Crystal record: NaCu4Bi2 (R-3m)

NaCu4Bi2 was modelled from NaAg4Sb2 (R-3m; itself made from NaCu4Sb2 by substitution) by replacing Sb by Bi, then replacing Ag by Cu.

The geometry is from PBEsol (GPAW, 550 eV cutoff) under symmetry constraints. Values from the machine-learned potential MACE-MPA-0 follow a separate relaxation.

Computing times, on virtual CPUs of a shared server
Method | k-points | One run
PBEsol (GPAW) | 9×9×9 | 3.9 min on 8 CPUs
MACE-MPA-0 | n/a | under 1 s on 1 CPU
One run is the wall time to compute the 7-atom cell from scratch, at fixed geometry with those k-points, plus any analysis of its bands, orbitals and charges, which differs between methods.

The density of states is a broadened average over interpolated bands, and can be 20% or more from the value at the Fermi level itself.

The crystal is trigonal (R-3m). Its primitive cell in extended XYZ format, in Å:
7
Lattice="-3.6551 -2.1103 0 3.6551 -2.1103 0 1.2184 2.1103 8.9789" pbc="T T T"
Na 0 0 0
Cu 1.218 -2.11 4.963
Cu 0 0 4.016
Cu 2.437 0 5.689
Cu -1.218 -2.11 3.29
Bi 1.218 -2.11 2.224
Bi 0 0 6.754

Property | Method and value
Formation energy (eV/atom) | PBEsol gives 0.014, MACE-MPA-0 gives −0.001
Volume per atom (Å³) | PBEsol gives 19.79, MACE-MPA-0 gives 21.54
Bulk modulus (GPa) | MACE-MPA-0 gives 35
Density of states at E_F (states/eV per atom) | PBEsol gives 0.35

It has no band gap in PBEsol, and the states at the Fermi level are mainly Cu d and Bi p.

At 0 K, MACE-MPA-0 finds no imaginary vibration in a supercell of 28 atoms.